Tetragonal Zn2GeSiN4 from first principles

The starting structure is a calculated one from the Open Quantum Materials Database.

Method
The geometry is from r2SCAN (VASP, 520 eV cutoff) under symmetry constraints. Single-point runs followed with the hybrid HSE06 (VASP). Values from PBEsol (VASP) follow a separate relaxation.

Computing times, on virtual CPUs of a shared Intel Xeon server
Method | k-points | One run
r2SCAN (VASP) | 12×12×12 | not given
r2SCAN (GPAW) | 12×12×12 | 35 min on 8 CPUs
PBEsol (VASP) | 12×12×12 | not given
LAK (VASP) | 12×12×12 | not given
TASK (GPAW) | 12×12×12 | 8.7 min on 8 CPUs
HSE06 (VASP) | 7×7×7 | not given
RPA@r2SCAN (VASP) | n/a | not given
One run is the wall time to compute the 8-atom cell from scratch, at fixed geometry with those k-points, plus any analysis of its bands, orbitals and charges, which differs between methods. The RPA's time for a cell covers about twenty starts of its program, on the primitive cell and several k-meshes, which count as one run.

Structure
The crystal is tetragonal (I-4). Its primitive cell in POSCAR format:
Zn2GeSiN4
1.0
-2.2502 2.2502 4.2598
2.2502 -2.2502 4.2598
2.2502 2.2502 -4.2598
N Si Zn Ge
4 1 2 1
Direct
0.4243 0.8909 0.0553
0.1091 0.1643 0.5334
0.8357 0.3691 0.9447
0.6309 0.5757 0.4666
0.75 0.25 0.5
0 0 0
0.25 0.75 0.5
0.5 0.5 0

Zn has 4 N at 2.03 to 2.04 Å; Si has 4 N at 1.75 Å; Ge has 4 N at 1.86 Å.

Properties
Property | Method and value
Band gap (eV) | r2SCAN gives 3.01, HSE06 gives 4.02, PBEsol gives 2.54
Formation energy (eV/atom) | r2SCAN gives −0.679, PBEsol gives −0.629
Volume per atom (Å³) | r2SCAN gives 10.78, PBEsol gives 10.75
Harmonic-mean electron mass (m_e) | r2SCAN gives 0.263, PBEsol gives 0.254

In r2SCAN the gap is nearly direct; the conduction edge is mainly N s and Zn s. In GPAW, r2SCAN gives a formation energy of −0.623 eV/atom.

Stability
At 0 K, the machine-learned potential PET-OMAD-S finds no imaginary vibration in a supercell of 64 atoms. The RPA's numerical error is about 5 meV per atom in a crystal with a clear gap and 15 in one without, or at times three times that, so it doesn't resolve smaller differences. In RPA@r2SCAN (VASP), at the r2SCAN geometry, this crystal's formation energy from the elements is −0.617 eV/atom.